Relaxed structures: Ba2Mg3Si4

In Ba2Mg3Si4, one Si atom in 16 (site 2 of 4) was replaced by Al, Ga or As. All runs used one cell of 36 atoms, in which the atoms and the lattice relaxed.

Al substituting for Si (site 2 of 4) in Ba2Mg3Si4 (P-1), 1 in 16, relaxed in r2SCAN:
36
Lattice="6.0781 2.3124 0.0145 -6.0809 6.9444 -0.0135 -1.3376 4.6304 15.6949" pbc="T T T"
Si -0.815 2.31 0.896
Si -0.802 6.943 0.893
Ba 1.794 4.63 1.4
Ba -4.283 6.944 1.396
Mg -1.49 4.632 2.426
Mg -1.487 9.257 2.433
Si 0.014 2.325 3.186
Si 0.023 6.943 3.181
Si 2.324 2.317 3.978
Si 2.328 6.936 3.98
Mg 3.724 4.62 4.627
Mg -2.345 6.95 4.595
Ba 0.256 4.618 5.719
Ba 0.311 9.272 5.735
Mg 2.832 6.921 6.77
Mg -3.246 9.28 6.751
Si 4.256 4.627 7.389
Al -1.784 6.949 7.389
Si -5.603 9.262 8.297
Si 0.555 6.938 8.357
Mg 1.902 4.625 8.938
Mg -4.168 6.953 8.949
Ba -1.626 4.612 9.974
Ba -1.57 9.273 9.986
Mg 1.017 6.941 11.082
Mg -5.068 9.264 11.062
Si -3.694 6.95 11.734
Si -3.684 11.57 11.707
Si -1.37 6.942 12.497
Si -1.366 11.566 12.495
Mg 0.133 4.629 13.261
Mg 0.138 9.256 13.281
Ba 2.926 6.94 14.298
Ba -3.154 9.258 14.284
Si -0.553 6.943 14.792
Si -0.551 11.575 14.786

Al substituting for Si (site 2 of 4) in Ba2Mg3Si4 (P-1), 1 in 16, relaxed in PBEsol:
36
Lattice="6.0302 2.2844 0.0098 -6.034 6.8631 -0.0102 -1.3383 4.5737 15.525" pbc="T T T"
Si -0.832 2.283 0.873
Si -0.818 6.862 0.871
Ba 1.763 4.574 1.39
Ba -4.267 6.861 1.39
Mg -1.507 4.575 2.378
Mg -1.506 9.146 2.385
Si 0.001 2.293 3.149
Si 0.01 6.858 3.146
Si 2.282 2.288 3.93
Si 2.288 6.853 3.929
Mg -2.344 6.867 4.533
Mg 3.682 4.563 4.57
Ba 0.24 4.56 5.649
Ba 0.296 9.164 5.667
Mg 2.797 6.831 6.682
Mg -3.237 9.176 6.676
Si 4.225 4.57 7.311
Al -1.771 6.866 7.309
Si -5.572 9.153 8.204
Si 0.542 6.857 8.262
Mg 1.889 4.562 8.841
Mg -4.142 6.878 8.861
Ba -1.613 4.554 9.871
Ba -1.554 9.165 9.885
Mg -5.026 9.154 10.949
Mg 1.009 6.858 10.971
Si -3.653 6.868 11.614
Si -3.643 11.433 11.587
Si -1.359 6.86 12.363
Si -1.354 11.429 12.36
Mg 0.151 4.573 13.14
Mg 0.154 9.146 13.159
Ba 2.908 6.856 14.133
Ba -3.125 9.148 14.123
Si -0.539 6.859 14.645
Si -0.536 11.437 14.639

Al substituting for Si (site 2 of 4) in Ba2Mg3Si4 (P-1), 1 in 16, relaxed in HSE06:
36
Lattice="6.0655 2.308 0.0109 -6.0683 6.9313 -0.0095 -1.3441 4.6226 15.6429" pbc="T T T"
Si -0.82 2.304 0.888
Si -0.807 6.928 0.885
Ba 1.775 4.622 1.401
Ba -4.288 6.932 1.401
Mg -1.502 4.625 2.407
Mg -1.499 9.24 2.416
Si 0.008 2.326 3.174
Si 0.018 6.933 3.168
Si 2.305 2.313 3.955
Si 2.31 6.922 3.958
Mg 3.71 4.611 4.605
Mg -2.346 6.937 4.577
Ba 0.248 4.611 5.701
Ba 0.31 9.255 5.719
Mg 2.819 6.907 6.743
Mg -3.245 9.264 6.728
Si 4.247 4.619 7.365
Al -1.787 6.936 7.367
Si 0.547 6.925 8.325
Si -5.599 9.246 8.268
Mg 1.896 4.616 8.908
Mg -4.161 6.941 8.926
Ba -1.625 4.603 9.941
Ba -1.566 9.256 9.953
Mg 1.013 6.928 11.048
Mg -5.06 9.247 11.033
Si -3.685 6.938 11.708
Si -3.673 11.548 11.679
Si -1.373 6.927 12.457
Si -1.368 11.542 12.455
Mg 0.138 4.621 13.228
Mg 0.143 9.239 13.252
Ba 2.924 6.927 14.242
Ba -3.144 9.241 14.231
Si -0.555 6.932 14.748
Si -0.553 11.555 14.742

Ga substituting for Si (site 2 of 4) in Ba2Mg3Si4 (P-1), 1 in 16, relaxed in r2SCAN:
36
Lattice="6.0674 2.309 0.0139 -6.0701 6.9341 -0.0129 -1.3365 4.6237 15.672" pbc="T T T"
Si -0.809 2.307 0.899
Si -0.8 6.932 0.894
Ba 1.794 4.623 1.403
Ba -4.271 6.934 1.399
Mg -1.485 4.627 2.429
Mg -1.485 9.243 2.433
Si 0.016 2.323 3.191
Si 0.021 6.935 3.184
Si 2.323 2.31 3.982
Si 2.325 6.928 3.983
Mg 3.715 4.616 4.628
Mg -2.342 6.936 4.619
Ba 0.248 4.624 5.726
Ba 0.278 9.246 5.732
Mg -3.234 9.243 6.75
Mg 2.831 6.932 6.772
Si 4.246 4.62 7.379
Ga -1.829 6.934 7.364
Si 0.522 6.933 8.325
Si -5.589 9.247 8.285
Mg 1.902 4.626 8.92
Mg -4.148 6.933 8.916
Ba -1.603 4.62 9.947
Ba -1.565 9.246 9.952
Mg -5.056 9.248 11.04
Mg 1.018 6.934 11.054
Si -3.682 6.94 11.707
Si -3.676 11.555 11.685
Si -1.364 6.93 12.477
Si -1.362 11.547 12.471
Mg 0.136 4.622 13.24
Mg 0.139 9.242 13.255
Ba 2.922 6.93 14.275
Ba -3.147 9.245 14.263
Si -0.548 6.934 14.772
Si -0.548 11.558 14.765

Ga substituting for Si (site 2 of 4) in Ba2Mg3Si4 (P-1), 1 in 16, relaxed in PBEsol:
36
Lattice="6.0206 2.281 0.0092 -6.0244 6.853 -0.0095 -1.3378 4.5669 15.5043" pbc="T T T"
Si -0.826 2.281 0.875
Si -0.816 6.852 0.872
Ba 1.764 4.567 1.392
Ba -4.256 6.851 1.393
Mg -1.504 4.57 2.38
Mg -1.504 9.132 2.384
Si 0.008 6.848 3.149
Si 0.002 2.291 3.153
Si 2.282 2.28 3.934
Si 2.285 6.846 3.933
Mg 3.673 4.56 4.57
Mg -2.339 6.853 4.559
Ba 0.234 4.563 5.654
Ba 0.266 9.14 5.663
Mg 2.794 6.844 6.689
Mg -3.224 9.139 6.677
Si 4.215 4.565 7.302
Ga -1.814 6.851 7.29
Si 0.5 6.85 8.227
Si -5.56 9.136 8.193
Mg 1.887 4.566 8.823
Mg -4.122 6.855 8.829
Ba -1.586 4.559 9.85
Ba -1.551 9.14 9.856
Mg 1.01 6.851 10.941
Mg -5.015 9.138 10.929
Si -3.643 6.856 11.587
Si -3.637 11.419 11.565
Si -1.353 6.849 12.344
Si -1.35 11.411 12.339
Mg 0.154 4.566 13.121
Mg 0.156 9.132 13.135
Ba 2.904 6.847 14.112
Ba -3.119 9.134 14.104
Si -0.535 6.85 14.627
Si -0.534 11.419 14.62

Ga substituting for Si (site 2 of 4) in Ba2Mg3Si4 (P-1), 1 in 16, relaxed in HSE06:
36
Lattice="6.0562 2.3053 0.0102 -6.0589 6.9231 -0.0086 -1.344 4.6173 15.6248" pbc="T T T"
Si -0.815 2.301 0.891
Si -0.805 6.92 0.886
Ba 1.776 4.617 1.403
Ba -4.277 6.924 1.404
Mg -1.498 4.62 2.409
Mg -1.497 9.229 2.415
Si 0.01 2.324 3.178
Si 0.016 6.927 3.171
Si 2.305 2.307 3.958
Si 2.308 6.916 3.96
Mg 3.702 4.608 4.605
Mg -2.344 6.926 4.597
Ba 0.241 4.616 5.707
Ba 0.282 9.233 5.717
Mg 2.817 6.916 6.745
Mg -3.235 9.234 6.727
Ga -1.828 6.923 7.346
Si 4.238 4.613 7.356
Si 0.519 6.921 8.299
Si -5.588 9.234 8.26
Mg 1.895 4.618 8.894
Mg -4.145 6.925 8.899
Ba -1.607 4.611 9.918
Ba -1.563 9.233 9.925
Mg 1.013 6.923 11.026
Mg -5.05 9.234 11.016
Si -3.675 6.93 11.686
Si -3.666 11.537 11.661
Si -1.368 6.917 12.441
Si -1.364 11.526 12.436
Mg 0.14 4.615 13.211
Mg 0.143 9.228 13.23
Ba 2.92 6.92 14.224
Ba -3.138 9.23 14.215
Si -0.552 6.925 14.732
Si -0.551 11.542 14.725

As substituting for Si (site 2 of 4) in Ba2Mg3Si4 (P-1), 1 in 16, relaxed in r2SCAN:
36
Lattice="6.1628 2.2872 0.0837 -6.175 6.8938 -0.0946 -1.1766 4.5738 15.5922" pbc="T T T"
Si -0.788 2.302 0.903
Si -0.812 6.885 0.897
Ba -4.351 6.894 1.323
Ba 1.826 4.593 1.417
Mg -1.505 4.587 2.412
Mg -1.504 9.196 2.411
Si 0.029 2.309 3.2
Si 0.008 6.885 3.189
Si 2.338 2.329 3.957
Si 2.344 6.854 3.972
Mg -2.501 6.905 4.47
Mg 3.811 4.578 4.662
Ba 0.221 4.687 5.799
Ba 0.313 9.104 5.795
Mg -3.352 9.224 6.607
Mg 2.891 6.852 6.791
As -2.125 6.936 7.075
Si 4.427 4.567 7.398
Si -5.589 9.182 8.199
Si 0.867 6.822 8.46
Mg -4.152 6.85 8.816
Mg 2.133 4.58 8.975
Ba -1.497 4.64 9.795
Ba -1.435 9.071 9.79
Mg -4.982 9.182 10.927
Mg 1.302 6.848 11.048
Si -3.506 6.9 11.609
Si -3.511 11.431 11.636
Si -1.184 6.875 12.407
Si -1.207 11.437 12.392
Mg 0.332 4.567 13.168
Mg 0.334 9.162 13.16
Ba 3.172 6.864 14.247
Ba -3 9.162 14.173
Si -0.364 6.872 14.695
Si -0.38 11.456 14.687

As substituting for Si (site 2 of 4) in Ba2Mg3Si4 (P-1), 1 in 16, relaxed in PBEsol (doubtful: this method may have relaxed the cell to another structure than the given one):
36
Lattice="6.0686 2.2741 0.0376 -6.0712 6.829 -0.0394 -1.2731 4.5489 15.4064" pbc="T T T"
Si -0.803 2.277 0.879
Si -0.817 6.827 0.884
Ba 1.793 4.551 1.402
Ba -4.281 6.829 1.356
Mg -1.5 4.549 2.37
Mg -1.497 9.108 2.376
Si 0.021 2.28 3.16
Si 0.012 6.831 3.166
Si 2.309 2.286 3.915
Si 2.315 6.81 3.921
Mg -2.411 6.833 4.489
Mg 3.723 4.542 4.575
Ba 0.223 4.57 5.654
Ba 0.27 9.082 5.665
Mg -3.279 9.129 6.596
Mg 2.817 6.8 6.66
As -1.887 6.839 7.194
Si 4.288 4.539 7.283
Si -5.557 9.11 8.127
Si 0.635 6.816 8.209
Mg -4.163 6.819 8.749
Mg 1.974 4.556 8.806
Ba -1.537 4.57 9.741
Ba -1.522 9.08 9.751
Mg -4.992 9.113 10.835
Mg 1.122 6.817 10.874
Si -3.574 6.841 11.477
Si -3.574 11.368 11.499
Si -1.283 6.825 12.248
Si -1.291 11.368 12.254
Mg 0.231 4.547 13.028
Mg 0.234 9.1 13.025
Ba 3.011 6.825 14.041
Ba -3.058 9.099 14.01
Si -0.455 6.825 14.526
Si -0.458 11.375 14.534

As substituting for Si (site 2 of 4) in Ba2Mg3Si4 (P-1), 1 in 16, relaxed in HSE06:
36
Lattice="6.1472 2.2834 0.0802 -6.1595 6.883 -0.091 -1.182 4.5669 15.5501" pbc="T T T"
Si -0.793 2.299 0.895
Si -0.814 6.874 0.891
Ba -4.356 6.883 1.329
Ba 1.807 4.586 1.419
Mg -1.52 4.581 2.393
Mg -1.517 9.181 2.393
Si 0.023 2.307 3.186
Si 0.004 6.874 3.178
Si 2.32 2.326 3.937
Si 2.324 6.843 3.955
Mg -2.504 6.895 4.454
Mg 3.796 4.571 4.643
Ba 0.214 4.677 5.783
Ba 0.31 9.094 5.778
Mg -3.349 9.208 6.59
Mg 2.873 6.844 6.777
As -2.104 6.926 7.059
Si 4.416 4.559 7.376
Si -5.582 9.166 8.179
Si 0.836 6.81 8.434
Mg -4.144 6.833 8.791
Mg 2.123 4.578 8.951
Ba -1.497 4.628 9.772
Ba -1.434 9.059 9.765
Mg -4.97 9.169 10.905
Mg 1.297 6.837 11.019
Si -3.491 6.89 11.586
Si -3.498 11.413 11.614
Si -1.183 6.865 12.376
Si -1.205 11.418 12.365
Mg 0.34 4.561 13.144
Mg 0.343 9.147 13.136
Ba -2.985 9.148 14.13
Ba 3.171 6.853 14.199
Si -0.366 6.862 14.66
Si -0.381 11.439 14.653
